SrAl2TiO6 (P-3m1)

This crystal was derived from SrAl2HfO6 (P-3m1; itself made from YAlO3 by substitution) by replacing Hf by Ti.

Structure relaxed by PBE in the program VASP. Relaxed separately: the machine-learned potential MACE-MPA-0.

Computing times, on virtual CPUs of a shared server
Method | k-points | One run
PBE (VASP) | 11×11×3 | 2.6 min on 1 CPU
MACE-MPA-0 | n/a | under 1 s on 1 CPU
One run is the wall time to compute the 10-atom cell from scratch, at fixed geometry with those k-points, plus any analysis of its bands, orbitals and charges, which differs between methods.

A machine-learned potential finds that this structure, once disturbed, distorts and gains at least 139 meV per atom.

data_SrAl2TiO6
_symmetry_space_group_name_H-M 'P-3m1'
_symmetry_Int_Tables_number 164
_cell_length_a 3.421
_cell_length_b 3.421
_cell_length_c 11.469
_cell_angle_alpha 90
_cell_angle_beta 90
_cell_angle_gamma 120
loop_
_atom_site_label
_atom_site_fract_x
_atom_site_fract_y
_atom_site_fract_z
O1 0.3333 0.6667 0.1259
O2 0.3333 0.6667 0.4395
O3 0 0 0.3073
Al1 0.3333 0.6667 0.2749
Sr1 0 0 0
Ti1 0 0 0.5

Sr has 6 O at 2.45 Å; Ti has 8 O at 2.09 to 2.21 Å; Al has 5 O at 1.71 to 2.01 Å.

At 0 K, MACE-MPA-0 finds it unstable, with imaginary vibration in a supercell of 40 atoms (down to 31i cm⁻¹).

Property | Method and value
Band gap (eV) | PBE gives 0.83
Formation energy (eV/atom) | PBE gives −2.761, MACE-MPA-0 gives −2.917
Volume per atom (Å³) | PBE gives 11.62, MACE-MPA-0 gives 11.54
Bulk modulus (GPa) | MACE-MPA-0 gives 146
Harmonic-mean electron mass (m_e) | PBE gives 3.426

In PBE the gap is nearly direct; the valence edge is mainly O p; the conduction edge is mainly Ti d.